Computed properties of Co3Cu (Pm-3m)

Co3Cu was modelled from Cu (Fm-3m) by replacing 75% of the Cu by Co in an ordered pattern.

Method
GPAW relaxed the cell in PBEsol, with GPAW's PBE PAW data sets, plane waves to 650 eV, Gaussian smearing of 0.1 eV. A copy was also relaxed with the machine-learned potential MACE-MPA-0.

Computing times, on virtual CPUs of a shared server
Method | k-points | One run
PBEsol (GPAW) | 10×10×10 | 3.8 min on 2 CPUs
MACE-MPA-0 | n/a | under 1 s on 1 CPU
One run is the wall time to compute the 4-atom cell from scratch, at fixed geometry with those k-points, plus any analysis of its bands, orbitals and charges, which differs between methods.

The plasma energy is the unscreened one, from the bands' slopes on the Fermi surface, which was sampled on a fine grid of its own, and not on the k-mesh. It is not the plasmon's energy, which is shifted by transitions between bands. Among metals that have been measured, Drude fits to optical data mostly come within 10% of such values for simple and noble metals. They are up to about 40% lower for transition metals and their compounds, and lower still for strongly correlated ones. Bulk Co3Cu was computed with parallel spins. At its relaxed geometry under PBEsol, the lower of two antiparallel starts ends about 130 meV per magnetic atom higher, and no other order was tried.

Structure
Cubic, Pm-3m (No. 221), with a = 3.504 Å
Co 3d (0, 0, 1/2)
Cu 1b (1/2, 1/2, 1/2)

Stability
At 0 K, MACE-MPA-0 finds no imaginary vibration in a supercell of 32 atoms. In PBEsol it is unstable against its elements.

Properties
Property | Method and value
Formation energy (eV/atom) | PBEsol gives 0.134, MACE-MPA-0 gives 0.133
Spin moment per atom (μB) | PBEsol gives 1.28
Volume per atom (Å³) | PBEsol gives 10.75, MACE-MPA-0 gives 11.18
Drude plasma energy (mean over directions), in eV | PBEsol gives 6.63

It has no band gap in PBEsol, and the states at the Fermi level are mainly Co d.